Relaxed structures: MgZn2O3

One point defect at a time was put into MgZn2O3: O vacancy (site 5 of 6); Zn vacancy (site 2 of 4); Zn vacancy (site 4 of 4). The perfect cell has 36 atoms. Its lattice was held, and the atoms relaxed.

A neutral O vacancy (site 5 of 6) in MgZn2O3 (P3m1), 36-atom cell, relaxed in r2SCAN (VASP):
{"group": "P31m", "cell": {"a": 5.635, "c": 15.512}, "sites": [["Mg", "1a", 0, 0, 0.1653], ["Mg", "2b", "1/3", "2/3", 0.159], ["Mg", "3c", 0, 0.6644, 0.3294], ["O", "1a", 0, 0, 0.2922], ["O", "1a", 0, 0, 0.6264], ["O", "2b", "1/3", "2/3", 0.2881], ["O", "2b", "1/3", "2/3", 0.6304], ["O", "2b", "1/3", "2/3", 0.9643], ["O", "3c", 0, 0.6645, 0.4578], ["O", "3c", 0, 0.6719, 0.1239], ["O", "3c", 0, 0.6757, 0.7991], ["Zn", "1a", 0, 0, 0.4979], ["Zn", "1a", 0, 0, 0.8539], ["Zn", "2b", "1/3", "2/3", 0.5013], ["Zn", "2b", "1/3", "2/3", 0.8352], ["Zn", "3c", 0, 0.6713, 0.67], ["Zn", "3c", 0, 0.6963, 0.9957]]}

A neutral O vacancy (site 5 of 6) in MgZn2O3 (P3m1), 36-atom cell, relaxed in PBEsol (VASP):
{"group": "P31m", "cell": {"a": 5.637, "c": 15.519}, "sites": [["Mg", "1a", 0, 0, 0.8351], ["Mg", "2b", "1/3", "2/3", 0.8421], ["Mg", "3c", 0, 0.6641, 0.6705], ["O", "1a", 0, 0, 0.3731], ["O", "1a", 0, 0, 0.7078], ["O", "2b", "1/3", "2/3", 0.0357], ["O", "2b", "1/3", "2/3", 0.3693], ["O", "2b", "1/3", "2/3", 0.7125], ["O", "3c", 0, 0.6645, 0.5415], ["O", "3c", 0, 0.6724, 0.8771], ["O", "3c", 0, 0.6757, 0.2006], ["Zn", "1a", 0, 0, 0.1459], ["Zn", "1a", 0, 0, 0.5015], ["Zn", "2b", "1/3", "2/3", 0.1645], ["Zn", "2b", "1/3", "2/3", 0.4983], ["Zn", "3c", 0, 0.671, 0.3296], ["Zn", "3c", 0, 0.698, 0.0048]]}

A neutral Zn vacancy (site 2 of 4) in MgZn2O3 (P3m1), 36-atom cell, spin-polarized, relaxed in r2SCAN (VASP):
{"group": "P31m", "cell": {"a": 5.635, "c": 15.512}, "sites": [["Mg", "1a", 0, 0, 0.1665], ["Mg", "2b", "1/3", "2/3", 0.1638], ["Mg", "3c", 0, 0.6647, 0.3305], ["O", "1a", 0, 0, 0.2937], ["O", "1a", 0, 0, 0.6412], ["O", "1a", 0, 0, 0.9588], ["O", "2b", "1/3", "2/3", 0.2896], ["O", "2b", "1/3", "2/3", 0.6298], ["O", "2b", "1/3", "2/3", 0.962], ["O", "3c", 0, 0.6112, 0.4558], ["O", "3c", 0, 0.6628, 0.7955], ["O", "3c", 0, 0.6685, 0.1276], ["Zn", "1a", 0, 0, 0.8303], ["Zn", "2b", "1/3", "2/3", 0.5027], ["Zn", "2b", "1/3", "2/3", 0.8345], ["Zn", "3c", 0, 0.6694, 0.0006], ["Zn", "3c", 0, 0.6698, 0.6659]]}

A neutral Zn vacancy (site 2 of 4) in MgZn2O3 (P3m1), 36-atom cell, spin-polarized, relaxed in PBEsol (VASP):
{"group": "P31m", "cell": {"a": 5.637, "c": 15.519}, "sites": [["Mg", "1a", 0, 0, 0.8337], ["Mg", "2b", "1/3", "2/3", 0.8367], ["Mg", "3c", 0, 0.6647, 0.6692], ["O", "1a", 0, 0, 0.0415], ["O", "1a", 0, 0, 0.3584], ["O", "1a", 0, 0, 0.7064], ["O", "2b", "1/3", "2/3", 0.0381], ["O", "2b", "1/3", "2/3", 0.3701], ["O", "2b", "1/3", "2/3", 0.7106], ["O", "3c", 0, 0.6109, 0.5437], ["O", "3c", 0, 0.6626, 0.2045], ["O", "3c", 0, 0.6686, 0.8729], ["Zn", "1a", 0, 0, 0.17], ["Zn", "2b", "1/3", "2/3", 0.1654], ["Zn", "2b", "1/3", "2/3", 0.4975], ["Zn", "3c", 0, 0.6694, 0.9994], ["Zn", "3c", 0, 0.6699, 0.3339]]}

A neutral Zn vacancy (site 4 of 4) in MgZn2O3 (P3m1), 36-atom cell, spin-polarized, relaxed in r2SCAN (VASP):
{"group": "P31m", "cell": {"a": 5.635, "c": 15.512}, "sites": [["Mg", "1a", 0, 0, 0.331], ["Mg", "2b", "1/3", "2/3", 0.3295], ["Mg", "3c", 0, 0.3319, 0.1648], ["O", "1a", 0, 0, 0.1274], ["O", "1a", 0, 0, 0.4589], ["O", "1a", 0, 0, 0.8077], ["O", "2b", "1/3", "2/3", 0.1298], ["O", "2b", "1/3", "2/3", 0.4566], ["O", "2b", "1/3", "2/3", 0.7958], ["O", "3c", 0, 0.3321, 0.2918], ["O", "3c", 0, 0.3367, 0.9625], ["O", "3c", 0, 0.3759, 0.6236], ["Zn", "1a", 0, 0, 0.9987], ["Zn", "2b", "1/3", "2/3", 0.0021], ["Zn", "2b", "1/3", "2/3", 0.6687], ["Zn", "3c", 0, 0.3309, 0.833], ["Zn", "3c", 0, 0.3328, 0.4998]]}

A neutral Zn vacancy (site 4 of 4) in MgZn2O3 (P3m1), 36-atom cell, spin-polarized, relaxed in PBEsol (VASP):
{"group": "P31m", "cell": {"a": 5.637, "c": 15.519}, "sites": [["Mg", "1a", 0, 0, 0.6684], ["Mg", "2b", "1/3", "2/3", 0.6704], ["Mg", "3c", 0, 0.3316, 0.8358], ["O", "1a", 0, 0, 0.1908], ["O", "1a", 0, 0, 0.5399], ["O", "1a", 0, 0, 0.8737], ["O", "2b", "1/3", "2/3", 0.2044], ["O", "2b", "1/3", "2/3", 0.5429], ["O", "2b", "1/3", "2/3", 0.8708], ["O", "3c", 0, 0.3318, 0.7084], ["O", "3c", 0, 0.3375, 0.0375], ["O", "3c", 0, 0.3764, 0.3761], ["Zn", "1a", 0, 0, 0.0022], ["Zn", "2b", "1/3", "2/3", 0.3321], ["Zn", "2b", "1/3", "2/3", 0.9981], ["Zn", "3c", 0, 0.3308, 0.1671], ["Zn", "3c", 0, 0.3333, 0.4991]]}
